AgRu7 (P4/mmm)

AgRu7 was modelled from AgCu7 (P4/mmm) by replacing Cu by Ru.

r2SCAN: meta-GGA DFT (our DFT code), gave the structure
HSE06: hybrid DFT (our DFT code), relaxed for itself
PBEsol: plane-wave DFT (our DFT code), relaxed for itself
SevenNet-0: machine-learned potential, relaxed for itself

Computing times, on virtual CPUs of a shared AMD EPYC server
Method | k-points | One run
r2SCAN (our DFT code) | 15×15×3 | 50 s on 1 CPU
r2SCAN (VASP) | 15×15×3 | not given
PBEsol (our DFT code) | 15×15×3 | 29 s on 1 CPU
r2SCAN+SOC (our DFT code) | 15×15×3 | 64 s on 2 CPUs
OFR2 (VASP) | 15×15×3 | not given
HSE06 (our DFT code) | 12×12×3 | 34 s on 8 CPUs
HSE12 (our DFT code) | 12×12×3 | 43 s on 8 CPUs
SevenNet-0 | n/a | under 1 s on 1 CPU
One run is the wall time to compute the 8-atom cell from scratch, at fixed geometry with those k-points, plus any analysis of its bands, orbitals and charges, which differs between methods.

HSE06 tends to make a metal's bands too wide and its moments too large, so a GGA is often nearer to measurement. The density of states is a broadened average over interpolated bands, and can be 20% or more from the value at the Fermi level itself.

The crystal is tetragonal (P4/mmm). Its primitive cell in extended XYZ format, in Å:
8
Lattice="2.6933 0 0 0 2.6933 0 0 0 15.4782" pbc="T T T"
Ru 0 0 0
Ru 0 0 3.817
Ru 0 0 11.661
Ru 1.347 1.347 1.855
Ru 1.347 1.347 13.623
Ru 1.347 1.347 5.563
Ru 1.347 1.347 9.915
Ag 0 0 7.739

Property | Method and value
Formation energy (eV/atom) | r2SCAN gives 0.226, HSE06 gives 0.268, PBEsol gives 0.217, SevenNet-0 gives 0.172
Volume per atom (Å³) | r2SCAN gives 14.04, HSE06 gives 13.80, PBEsol gives 13.80, SevenNet-0 gives 14.53
Bulk modulus (GPa) | PBEsol gives 280
Density of states at E_F (states/eV per atom) | r2SCAN gives 0.99, HSE06 gives 0.80, PBEsol gives 1.01
Shear modulus (GPa) | PBEsol gives 155
Debye temperature from elasticity (K) | PBEsol gives 491

It has no band gap in r2SCAN, and the states at the Fermi level are mainly Ru d. It has none in HSE06 or HSE12 either. The tight-binding model GFN1-xTB disagrees on the shear modulus, giving 90 GPa.

At 0 K, r2SCAN finds no imaginary vibration at the zone centre, though SevenNet-0 finds it unstable, with imaginary vibration at the zone centre (down to 105i cm⁻¹). In r2SCAN it is unstable against its elements.